Relaxed structures: CoNiAl6

In CoNiAl6, every Ni atom was replaced by Ru, Rh, Ag or Pt. Each began in the structure of CoNiAl6, and the atoms and the lattice relaxed within its symmetry.

CoNiAl6 (R3m), spin-polarized, relaxed in PBEsol (VASP):
{"group": "R3m", "cell": {"a": 2.769, "c": 51.755}, "sites": [["Al", "3a", 0, 0, 0.1305], ["Al", "3a", 0, 0, 0.3729], ["Al", "3a", 0, 0, 0.509], ["Al", "3a", 0, 0, 0.6159], ["Al", "3a", 0, 0, 0.7521], ["Al", "3a", 0, 0, 0.9945], ["Co", "3a", 0, 0, 0.2473], ["Ni", "3a", 0, 0, 0.8776]]}

CoPtAl6 (R3m), held on the lattice of CoNiAl6, spin-polarized, relaxed in PBEsol (VASP):
{"group": "R3m", "cell": {"a": 2.769, "c": 51.745}, "sites": [["Al", "3a", 0, 0, 0.004], ["Al", "3a", 0, 0, 0.249], ["Al", "3a", 0, 0, 0.3815], ["Al", "3a", 0, 0, 0.4948], ["Al", "3a", 0, 0, 0.6268], ["Al", "3a", 0, 0, 0.8716], ["Co", "3a", 0, 0, 0.7492], ["Pt", "3a", 0, 0, 0.1231]]}
